Relaxed structures: HfGeO4

One point defect at a time was put into HfGeO4: Ge vacancy; O interstitial; Li interstitial. The perfect cell has 24 atoms. Its lattice was held, and the atoms relaxed.

A neutral O interstitial in HfGeO4 (Cmmm), 24-atom cell, relaxed in PBE (VASP):
25
Lattice="-4.641 0 -4.6417 4.7377 0 -4.737 4.6894 -6.1471 -0.0477" pbc="T T T"
O 3.94 -4.527 -8.589
O 1.573 -3.117 -8.119
Hf 2.491 -4.603 -7.097
Hf 2.374 -1.514 -7.076
O 3.386 -3.03 -6.091
O -1.33 -0.023 -6.048
O 5.605 -4.673 -5.69
O 0.94 -4.502 -5.618
O 0.885 -1.514 -5.587
Ge 0.066 -5.97 -4.832
Ge 4.819 -3.204 -4.815
Ge -0.027 -3.006 -4.72
Ge 0.018 -0.021 -4.675
O 3.407 -0.953 -4.105
O 3.839 -4.647 -3.952
O -0.871 -1.514 -3.831
O 4.045 -2.075 -3.467
O 1.341 -6.145 -3.399
O 1.346 -3.005 -3.373
O 5.951 -6.069 -3.291
Hf 2.347 -4.572 -2.503
Hf 2.263 -1.514 -2.324
O 3.369 -6.058 -1.585
O 3.182 -3.106 -1.322
O 0.79 -1.514 -0.851

A neutral Li interstitial in HfGeO4 (Cmmm), 24-atom cell, relaxed in PBE (VASP):
{"group": "C2", "cell": {"a": 9.379, "b": 12.294, "c": 6.564, "beta": 134.41}, "sites": [["Ge", "4c", 0.2411, 0.0003, 0.9856], ["Ge", "4c", 0.2428, 0.7545, 0.9882], ["Hf", "4c", 0.2314, 0.6229, 0.4997], ["Hf", "4c", 0.2446, 0.3753, 0.495], ["Li", "2b", 0, 0.1817, 0.5], ["O", "4c", 0.0559, 0.1254, 0.8071], ["O", "4c", 0.0596, 0.8749, 0.8107], ["O", "4c", 0.068, 0.3751, 0.8209], ["O", "4c", 0.0724, 0.6259, 0.8196], ["O", "4c", 0.245, 0.2466, 0.701], ["O", "4c", 0.2458, 0.752, 0.7058], ["O", "4c", 0.2478, 0.4974, 0.7124], ["O", "4c", 0.249, 0.0026, 0.7024]]}
